Relaxed structures: La6FeCoSn2

A uniaxial stress strained La6FeCoSn2 along [100]. Positive strain is tensile. Indices refer to the conventional cell of the ordered crystal (I4mm). On the cubic axes of the simpler crystal in which Fe and Co aren't told apart, [100] is of the type <110>. The atoms and the rest of the lattice relaxed, so that the only stress is the imposed one.

La6FeCoSn2 (I4mm), -1% uniaxial strain along [100], relaxed in PBEsol (Quantum ESPRESSO):
{"group": "Imm2", "cell": {"a": 7.264, "b": 7.348, "c": 10.415}, "sites": [["Co", "2a", 0, 0, 0.2544], ["Fe", "2a", 0, 0, 0.76], ["La", "2a", 0, 0, 0.0031], ["La", "2a", 0, 0, 0.5057], ["La", "8e", 0.2487, 0.2485, 0.7547], ["Sn", "2b", 0, 0.5, 0.005], ["Sn", "2b", 0, 0.5, 0.505]]}

La6FeCoSn2 (I4mm), -2% uniaxial strain along [100], relaxed in PBEsol (Quantum ESPRESSO):
{"group": "Imm2", "cell": {"a": 7.191, "b": 7.356, "c": 10.457}, "sites": [["Co", "2a", 0, 0, 0.2541], ["Fe", "2a", 0, 0, 0.7603], ["La", "2a", 0, 0, 0.0035], ["La", "2a", 0, 0, 0.5053], ["La", "8e", 0.2486, 0.2482, 0.7546], ["Sn", "2b", 0, 0.5, 0.005], ["Sn", "2b", 0, 0.5, 0.505]]}

La6FeCoSn2 (I4mm), -3% uniaxial strain along [100], relaxed in PBEsol (Quantum ESPRESSO):
{"group": "Imm2", "cell": {"a": 7.117, "b": 7.366, "c": 10.505}, "sites": [["Co", "2a", 0, 0, 0.2538], ["Fe", "2a", 0, 0, 0.7599], ["La", "2a", 0, 0, 0.0044], ["La", "2a", 0, 0, 0.5047], ["La", "8e", 0.2483, 0.2477, 0.7547], ["Sn", "2b", 0, 0.5, 0.005], ["Sn", "2b", 0, 0.5, 0.5051]]}

La6FeCoSn2 (I4mm), -3% uniaxial strain along [100], other dimensions held, relaxed in PBEsol (Quantum ESPRESSO):
{"group": "Imm2", "cell": {"a": 7.117, "b": 7.338, "c": 10.379}, "sites": [["Co", "2a", 0, 0, 0.2543], ["Fe", "2a", 0, 0, 0.7595], ["La", "2a", 0, 0, 0.0037], ["La", "2a", 0, 0, 0.5054], ["La", "8e", 0.2487, 0.2481, 0.7547], ["Sn", "2b", 0, 0.5, 0.0049], ["Sn", "2b", 0, 0.5, 0.505]]}
